Crystal record: La6As2SbBi2P (C2/m)

La6As2SbBi2P was built from La6As2SbBi3 (C2/m) by replacing 33.3% of the Bi by P in an ordered pattern.

Structure relaxed by r2SCAN in our DFT code. Also run on that structure: TM (VASP). Relaxed separately: PBEsol (our DFT code) and the machine-learned potential MACE-MPA-0.

Computing times, on virtual CPUs of a shared AMD EPYC server
Method | k-points | One run
r2SCAN (our DFT code) | 7×4×7 | 1.8 min on 2 CPUs
PBEsol (our DFT code) | 7×4×7 | 2.4 min on 1 CPU
LAK (VASP) | 7×4×7 | not given
TM (VASP) | 7×4×7 | not given
HSE06 (our DFT code) | 7×4×7 | 55 s on 16 CPUs
MACE-MPA-0 | n/a | under 1 s on 1 CPU
One run is the wall time to compute the 12-atom cell from scratch, at fixed geometry with those k-points, plus any analysis of its bands, orbitals and charges, which differs between methods.

The formation energy's elemental references include orthorhombic P. TM is Tao and Mo's meta-GGA, which comes from an expansion of the density matrix. The density of states is a broadened average over interpolated bands, and can be 20% or more from the value at the Fermi level itself.

Property | r2SCAN | PBEsol | MACE-MPA-0 | TM
Formation energy (eV/atom) | −1.579 | −1.306 | −1.328 | n/a
Volume per atom (Å³) | 32.64 | 31.13 | 32.55 | n/a
Bulk modulus (GPa) | n/a | 62 | 53 | n/a
Density of states within 0.4 eV of E_F (states/eV per atom) | 0.15 | 0.25 | n/a | 0.22
Shear modulus (GPa) | n/a | 34 | 34 | n/a
Debye temperature from elasticity (K) | n/a | 234 | 233 | n/a

It has no band gap in r2SCAN. It has none in HSE06 either.

At 0 K, r2SCAN finds no imaginary vibration at the zone centre. Its r2SCAN energy of mixing from La6As2SbBi3 and La6As2SbP3 in the C2/m structure is +11 meV/atom.

Monoclinic, C2/m (No. 12), with a = 19.722 Å, b = 4.491 Å, c = 9.078 Å, β = 103.0°
As 4i (0.3321, 0, 0.162)
Sb 2c (0, 0, 1/2)
La 4i (0.1661, 0, 0.598), 4i (0.1645, 0, 0.070), 4i (0.4949, 0, 0.231)
P 2a (0, 0, 0)
Bi 4i (0.6647, 0, 0.332)